Relaxed structures: V2CrMn

One point defect at a time was put into V2CrMn: V vacancy; V-on-Cr antisite; N interstitial. The perfect cell has 32 atoms. Its lattice was held, and the atoms relaxed.

A neutral V vacancy in V2CrMn (Fm-3m), 32-atom cell, relaxed in r2SCAN:
{"group": "F-43m", "cell": {"a": 11.498}, "sites": [["Cr", "16e", 0.1199, 0.1199, 0.1199], ["Cr", "16e", 0.1241, 0.1241, 0.6241], ["Mn", "16e", 0.1266, 0.1266, 0.8734], ["Mn", "16e", 0.1266, 0.1266, 0.3734], ["V", "4b", 0, 0, 0.5], ["V", "4c", 0.25, 0.25, 0.25], ["V", "4d", 0.25, 0.25, 0.75], ["V", "24f", 0, 0, 0.2486], ["V", "24g", 0.0003, 0.25, 0.25]]}

A neutral V vacancy in V2CrMn (Fm-3m), 32-atom cell, relaxed in PBEsol:
{"group": "F-43m", "cell": {"a": 11.429}, "sites": [["Cr", "16e", 0.122, 0.122, 0.122], ["Cr", "16e", 0.1243, 0.1243, 0.6243], ["Mn", "16e", 0.1257, 0.1257, 0.3743], ["Mn", "16e", 0.1258, 0.1258, 0.8742], ["V", "4b", 0, 0, 0.5], ["V", "4c", 0.25, 0.25, 0.25], ["V", "4d", 0.25, 0.25, 0.75], ["V", "24f", 0, 0, 0.2477], ["V", "24g", 0.0004, 0.25, 0.25]]}

A neutral V-on-Cr antisite in V2CrMn (Fm-3m), 32-atom cell, relaxed in r2SCAN:
{"group": "Fm-3m", "cell": {"a": 11.498}, "sites": [["Cr", "4b", 0, 0, 0.5], ["Cr", "24d", 0, 0.25, 0.25], ["Mn", "8c", 0.25, 0.25, 0.25], ["Mn", "24e", 0, 0, 0.2499], ["V", "4a", 0, 0, 0], ["V", "32f", 0.1246, 0.1246, 0.3754], ["V", "32f", 0.1262, 0.1262, 0.1262]]}

A neutral V-on-Cr antisite in V2CrMn (Fm-3m), 32-atom cell, relaxed in PBEsol:
{"group": "Fm-3m", "cell": {"a": 11.429}, "sites": [["Cr", "4b", 0, 0, 0.5], ["Cr", "24d", 0, 0.25, 0.25], ["Mn", "8c", 0.25, 0.25, 0.25], ["Mn", "24e", 0, 0, 0.2501], ["V", "4a", 0, 0, 0], ["V", "32f", 0.1247, 0.1247, 0.3753], ["V", "32f", 0.126, 0.126, 0.126]]}

A neutral N interstitial in V2CrMn (Fm-3m), 32-atom cell, relaxed in r2SCAN:
{"group": "I4mm", "cell": {"a": 8.13, "c": 11.498}, "sites": [["Cr", "2a", 0, 0, 0.5027], ["Cr", "2a", 0, 0, 0.9717], ["Cr", "4b", 0, 0.5, 0.499], ["Cr", "8c", 0.2494, 0.2494, 0.2483], ["Mn", "2a", 0, 0, 0.2751], ["Mn", "2a", 0, 0, 0.7448], ["Mn", "4b", 0, 0.5, 0.2478], ["Mn", "8c", 0.2499, 0.2499, 0.4971], ["N", "2a", 0, 0, 0.1241], ["V", "8d", 0, 0.2501, 0.1228], ["V", "8d", 0, 0.2507, 0.6232], ["V", "8d", 0, 0.2523, 0.3766], ["V", "8d", 0, 0.2545, 0.8696]]}

A neutral N interstitial in V2CrMn (Fm-3m), 32-atom cell, relaxed in PBEsol:
{"group": "I4mm", "cell": {"a": 8.081, "c": 11.429}, "sites": [["Cr", "2a", 0, 0, 0.5031], ["Cr", "2a", 0, 0, 0.9705], ["Cr", "4b", 0, 0.5, 0.4989], ["Cr", "8c", 0.2495, 0.2495, 0.2485], ["Mn", "2a", 0, 0, 0.2762], ["Mn", "2a", 0, 0, 0.7441], ["Mn", "4b", 0, 0.5, 0.2479], ["Mn", "8c", 0.2498, 0.2498, 0.4971], ["N", "2a", 0, 0, 0.1242], ["V", "8d", 0, 0.249, 0.1228], ["V", "8d", 0, 0.2512, 0.6232], ["V", "8d", 0, 0.2527, 0.3766], ["V", "8d", 0, 0.2544, 0.8695]]}
